Relaxed structures: In6GaP7

In In6GaP7, one P atom in 14 (site 3 of 3) was replaced by Se, Sn or Sb. All runs used one cell of 28 atoms, in which the atoms and the lattice relaxed.

Se substituting for P (site 3 of 3) in In6GaP7 (R3), 1 in 14, relaxed in r2SCAN:
{"group": "R3", "cell": {"a": 10.999, "c": 20.36}, "sites": [["Ga", "3a", 0, 0, 0.3496], ["Ga", "3a", 0, 0, 0.8574], ["In", "9b", 0.0491, 0.811, 0.0219], ["In", "9b", 0.0528, 0.7988, 0.5244], ["In", "9b", 0.1435, 0.4275, 0.8591], ["In", "9b", 0.145, 0.4268, 0.3588], ["P", "3a", 0, 0, 0.975], ["P", "9b", 0.049, 0.8132, 0.1478], ["P", "9b", 0.0509, 0.8123, 0.6489], ["P", "9b", 0.1509, 0.4403, 0.985], ["P", "9b", 0.1515, 0.4443, 0.4849], ["Se", "3a", 0, 0, 0.4755]]}

Se substituting for P (site 3 of 3) in In6GaP7 (R3), 1 in 14, relaxed in PBEsol:
{"group": "R3", "cell": {"a": 10.956, "c": 20.246}, "sites": [["Ga", "3a", 0, 0, 0.3498], ["Ga", "3a", 0, 0, 0.8574], ["In", "9b", 0.0489, 0.811, 0.0217], ["In", "9b", 0.0527, 0.7988, 0.5243], ["In", "9b", 0.1436, 0.4275, 0.8592], ["In", "9b", 0.1448, 0.4268, 0.3587], ["P", "3a", 0, 0, 0.9752], ["P", "9b", 0.0491, 0.8135, 0.1477], ["P", "9b", 0.0508, 0.8123, 0.649], ["P", "9b", 0.1506, 0.4398, 0.9852], ["P", "9b", 0.1512, 0.4442, 0.4848], ["Se", "3a", 0, 0, 0.4758]]}

Sn substituting for P (site 3 of 3) in In6GaP7 (R3), 1 in 14, relaxed in r2SCAN:
{"group": "R3", "cell": {"a": 10.986, "c": 20.509}, "sites": [["Ga", "3a", 0, 0, 0.3488], ["Ga", "3a", 0, 0, 0.858], ["In", "9b", 0.0528, 0.8133, 0.0234], ["In", "9b", 0.0532, 0.8006, 0.5261], ["In", "9b", 0.1398, 0.4258, 0.8579], ["In", "9b", 0.1457, 0.4268, 0.3588], ["P", "3a", 0, 0, 0.9754], ["P", "9b", 0.0466, 0.8121, 0.1482], ["P", "9b", 0.0521, 0.8097, 0.6503], ["P", "9b", 0.1491, 0.4394, 0.9821], ["P", "9b", 0.1541, 0.4456, 0.4844], ["Sn", "3a", 0, 0, 0.4739]]}

Sn substituting for P (site 3 of 3) in In6GaP7 (R3), 1 in 14, relaxed in PBEsol:
{"group": "R3", "cell": {"a": 10.932, "c": 20.417}, "sites": [["Ga", "3a", 0, 0, 0.3485], ["Ga", "3a", 0, 0, 0.8581], ["In", "9b", 0.0528, 0.8134, 0.0235], ["In", "9b", 0.0533, 0.8006, 0.5262], ["In", "9b", 0.1395, 0.4256, 0.8579], ["In", "9b", 0.1458, 0.4267, 0.3588], ["P", "3a", 0, 0, 0.9756], ["P", "9b", 0.0464, 0.812, 0.1484], ["P", "9b", 0.0523, 0.8097, 0.6503], ["P", "9b", 0.1489, 0.4391, 0.9821], ["P", "9b", 0.154, 0.4455, 0.4842], ["Sn", "3a", 0, 0, 0.4738]]}

Sb substituting for P (site 3 of 3) in In6GaP7 (R3), 1 in 14, relaxed in r2SCAN:
{"group": "R3", "cell": {"a": 11.003, "c": 20.415}, "sites": [["Ga", "3a", 0, 0, 0.3483], ["Ga", "3a", 0, 0, 0.8574], ["In", "9b", 0.0512, 0.8124, 0.0231], ["In", "9b", 0.0542, 0.7975, 0.5252], ["In", "9b", 0.1404, 0.4274, 0.8582], ["In", "9b", 0.1457, 0.4272, 0.3587], ["P", "3a", 0, 0, 0.9754], ["P", "9b", 0.0455, 0.8118, 0.1483], ["P", "9b", 0.0518, 0.8103, 0.6498], ["P", "9b", 0.1494, 0.4396, 0.9833], ["P", "9b", 0.1527, 0.4462, 0.4846], ["Sb", "3a", 0, 0, 0.4759]]}

Sb substituting for P (site 3 of 3) in In6GaP7 (R3), 1 in 14, relaxed in PBEsol:
{"group": "R3", "cell": {"a": 10.953, "c": 20.32}, "sites": [["Ga", "3a", 0, 0, 0.3481], ["Ga", "3a", 0, 0, 0.8575], ["In", "9b", 0.0511, 0.8124, 0.0231], ["In", "9b", 0.0544, 0.7974, 0.5252], ["In", "9b", 0.1401, 0.4273, 0.8582], ["In", "9b", 0.1457, 0.4271, 0.3586], ["P", "3a", 0, 0, 0.9755], ["P", "9b", 0.0453, 0.8117, 0.1484], ["P", "9b", 0.0519, 0.8103, 0.6498], ["P", "9b", 0.1492, 0.4392, 0.9833], ["P", "9b", 0.1524, 0.4462, 0.4844], ["Sb", "3a", 0, 0, 0.4759]]}
